Relaxed structures: PbSi5Ge6

One point defect at a time was put into PbSi5Ge6: Pb-on-Si antisite (site 4 of 5); Ge vacancy (site 2 of 6). The perfect cell has 36 atoms. Its lattice was held, and the atoms relaxed.

A neutral Pb-on-Si antisite (site 4 of 5) in PbSi5Ge6 (P3m1), 36-atom cell, relaxed in r2SCAN (doubtful: the cell's symmetry or starting geometry may have kept it from a lower structure):
{"group": "P31m", "cell": {"a": 6.886, "c": 19.973}, "sites": [["Ge", "1a", 0, 0, 0.0176], ["Ge", "1a", 0, 0, 0.3563], ["Ge", "1a", 0, 0, 0.6888], ["Ge", "1a", 0, 0, 0.813], ["Ge", "2b", "1/3", "2/3", 0.0151], ["Ge", "2b", "1/3", "2/3", 0.3705], ["Ge", "2b", "1/3", "2/3", 0.6937], ["Ge", "2b", "1/3", "2/3", 0.8164], ["Ge", "3c", 0, 0.6616, 0.6504], ["Ge", "3c", 0, 0.6684, 0.9741], ["Pb", "1a", 0, 0, 0.4886], ["Pb", "3c", 0, 0.6561, 0.3046], ["Si", "1a", 0, 0, 0.1387], ["Si", "2b", "1/3", "2/3", 0.1354], ["Si", "2b", "1/3", "2/3", 0.4904], ["Si", "3c", 0, 0.6369, 0.5304], ["Si", "3c", 0, 0.6631, 0.1715], ["Si", "3c", 0, 0.6685, 0.8537]]}

A neutral Pb-on-Si antisite (site 4 of 5) in PbSi5Ge6 (P3m1), 36-atom cell, relaxed in PBEsol (doubtful: the cell's symmetry or starting geometry may have kept it from a lower structure):
{"group": "P31m", "cell": {"a": 6.875, "c": 19.929}, "sites": [["Ge", "1a", 0, 0, 0.187], ["Ge", "1a", 0, 0, 0.3112], ["Ge", "1a", 0, 0, 0.6431], ["Ge", "1a", 0, 0, 0.9822], ["Ge", "2b", "1/3", "2/3", 0.1831], ["Ge", "2b", "1/3", "2/3", 0.306], ["Ge", "2b", "1/3", "2/3", 0.6291], ["Ge", "2b", "1/3", "2/3", 0.9852], ["Ge", "3c", 0, 0.3313, 0.0258], ["Ge", "3c", 0, 0.3384, 0.3493], ["Pb", "1a", 0, 0, 0.5106], ["Pb", "3c", 0, 0.3443, 0.6965], ["Si", "1a", 0, 0, 0.8612], ["Si", "2b", "1/3", "2/3", 0.5092], ["Si", "2b", "1/3", "2/3", 0.8649], ["Si", "3c", 0, 0.3311, 0.1462], ["Si", "3c", 0, 0.3369, 0.8295], ["Si", "3c", 0, 0.3636, 0.4692]]}

A neutral Ge vacancy (site 2 of 6) in PbSi5Ge6 (P3m1), 36-atom cell, relaxed in r2SCAN (doubtful: the cell's symmetry or starting geometry may have kept it from a lower structure):
{"group": "P31m", "cell": {"a": 6.886, "c": 19.973}, "sites": [["Ge", "1a", 0, 0, 0.0158], ["Ge", "1a", 0, 0, 0.6891], ["Ge", "1a", 0, 0, 0.8134], ["Ge", "2b", "1/3", "2/3", 0.0186], ["Ge", "2b", "1/3", "2/3", 0.3674], ["Ge", "2b", "1/3", "2/3", 0.6884], ["Ge", "2b", "1/3", "2/3", 0.8127], ["Ge", "3c", 0, 0.6653, 0.9743], ["Ge", "3c", 0, 0.6676, 0.6456], ["Pb", "3c", 0, 0.7256, 0.3139], ["Si", "1a", 0, 0, 0.1371], ["Si", "1a", 0, 0, 0.4819], ["Si", "2b", "1/3", "2/3", 0.1413], ["Si", "2b", "1/3", "2/3", 0.4882], ["Si", "3c", 0, 0.6661, 0.8528], ["Si", "3c", 0, 0.6696, 0.1766], ["Si", "3c", 0, 0.6719, 0.5232]]}

A neutral Ge vacancy (site 2 of 6) in PbSi5Ge6 (P3m1), 36-atom cell, relaxed in PBEsol (doubtful: the cell's symmetry or starting geometry may have kept it from a lower structure):
{"group": "P31m", "cell": {"a": 6.875, "c": 19.929}, "sites": [["Ge", "1a", 0, 0, 0.1866], ["Ge", "1a", 0, 0, 0.3109], ["Ge", "1a", 0, 0, 0.9836], ["Ge", "2b", "1/3", "2/3", 0.1876], ["Ge", "2b", "1/3", "2/3", 0.3123], ["Ge", "2b", "1/3", "2/3", 0.6328], ["Ge", "2b", "1/3", "2/3", 0.9803], ["Ge", "3c", 0, 0.3317, 0.3556], ["Ge", "3c", 0, 0.335, 0.0254], ["Pb", "3c", 0, 0.2709, 0.685], ["Si", "1a", 0, 0, 0.5229], ["Si", "1a", 0, 0, 0.8619], ["Si", "2b", "1/3", "2/3", 0.5118], ["Si", "2b", "1/3", "2/3", 0.8575], ["Si", "3c", 0, 0.3259, 0.4781], ["Si", "3c", 0, 0.3303, 0.8223], ["Si", "3c", 0, 0.3342, 0.147]]}
